Tetragonal Zr3Fe from first principles

The starting structure is a calculated one from the Alexandria database (agm003188836).

Method
We optimised the atoms and lattice with plane-wave PBEsol in our DFT code, keeping the symmetry. We then ran the hybrid HSE06 (our DFT code) and r2SCAN (VASP) on the result. For comparison we relaxed it with the machine-learned potential PET-OMat-S.

Computing times, on virtual CPUs of a shared AMD EPYC server
Method | k-points | One run
PBEsol (our DFT code) | 11×11×5 | 35 s on 1 CPU
r2SCAN (VASP) | 11×11×5 | not given
TM (VASP) | 11×11×5 | not given
MS-B86bl (VASP) | 11×11×5 | not given
HSE06 (our DFT code) | 10×10×5 | 2.5 min on 6 CPUs
PET-OMat-S | n/a | under 1 s on 1 CPU
PBEsol+DMFT (w2dynamics) | 12×12×6 | not given
One run is the wall time to compute the 4-atom cell from scratch, at fixed geometry with those k-points, plus any analysis of its bands, orbitals and charges, which differs between methods. DMFT's k-points and times are for primitive cells, which can have fewer atoms, and one run covers its bands and all the iterations of its loop.

HSE06 tends to make a metal's bands too wide and its moments too large, so a GGA is often nearer to measurement. The density of states is a broadened average over interpolated bands, and can be 20% or more from the value at the Fermi level itself. The spins were started parallel, and another order may lie lower.

Structure
data_Zr3Fe
_symmetry_space_group_name_H-M 'P4/mmm'
_symmetry_Int_Tables_number 123
_cell_length_a 3.188
_cell_length_b 3.188
_cell_length_c 7.336
_cell_angle_alpha 90
_cell_angle_beta 90
_cell_angle_gamma 90
loop_
_atom_site_label
_atom_site_fract_x
_atom_site_fract_y
_atom_site_fract_z
Fe1 0 0 0.5
Zr1 0 0 0
Zr2 0.5 0.5 0.2911

Properties
Property | Method and value
Formation energy (eV/atom) | PBEsol gives −0.087, PET-OMat-S gives −0.071
Spin moment per atom (μB) | PBEsol gives 0.12, HSE06 gives 0.15, r2SCAN gives 0.25
Volume per atom (Å³) | PBEsol gives 18.64, PET-OMat-S gives 19.49
Bulk modulus (GPa) | PBEsol gives 113, PET-OMat-S gives 102
Density of states at E_F (states/eV per atom) | PBEsol gives 1.10, HSE06 gives 0.82, r2SCAN gives 0.96
Shear modulus (GPa) | PBEsol gives 41, PET-OMat-S gives 29
Debye temperature from elasticity (K) | PBEsol gives 297, PET-OMat-S gives 253

It has no band gap in PBEsol, and the states at the Fermi level are mainly Zr d and Fe d. It has none in HSE06 either. Dynamical mean-field theory (PBEsol+DMFT in w2dynamics; U = 6.6 eV and J = 0.82 eV on Fe d) describes the paramagnet at 600 K. Such results depend on U and J. The paramagnet is a Fermi liquid. It has a mass enhancement of 1.4 and no large unscreened d moment.

Experiment
A sample of this composition has been made, with a cell that fits Cmcm (Mukhamedov et al., 2019).

Stability
At 0 K, PBEsol finds no imaginary vibration at the zone centre.